Relaxed structures: BaPdO3

In BaPdO3, a fraction x of the Pd atoms was replaced by Pt. Every composition used one cell of 10 atoms with 2 of these sites, and the atoms and the lattice relaxed.

BaPdO3 (C2/m), relaxed in r2SCAN-L (VASP):
{"group": "C2/m", "cell": {"a": 10.009, "b": 5.689, "c": 5.354, "beta": 100.52}, "sites": [["Ba", "4i", 0.1682, 0.5, 0.7372], ["O", "4i", 0.1552, 0, 0.805], ["O", "8j", 0.0782, 0.2321, 0.2791], ["Pd", "2a", 0, 0, 0], ["Pd", "2c", 0, 0, 0.5]]}

BaPtO3 (C2/m), relaxed in r2SCAN-L (VASP):
{"group": "C2/m", "cell": {"a": 10.054, "b": 5.658, "c": 5.595, "beta": 103.3}, "sites": [["Ba", "4i", 0.1701, 0.5, 0.7304], ["O", "4i", 0.1539, 0, 0.815], ["O", "8j", 0.0776, 0.2298, 0.2845], ["Pt", "2a", 0, 0, 0], ["Pt", "2c", 0, 0, 0.5]]}
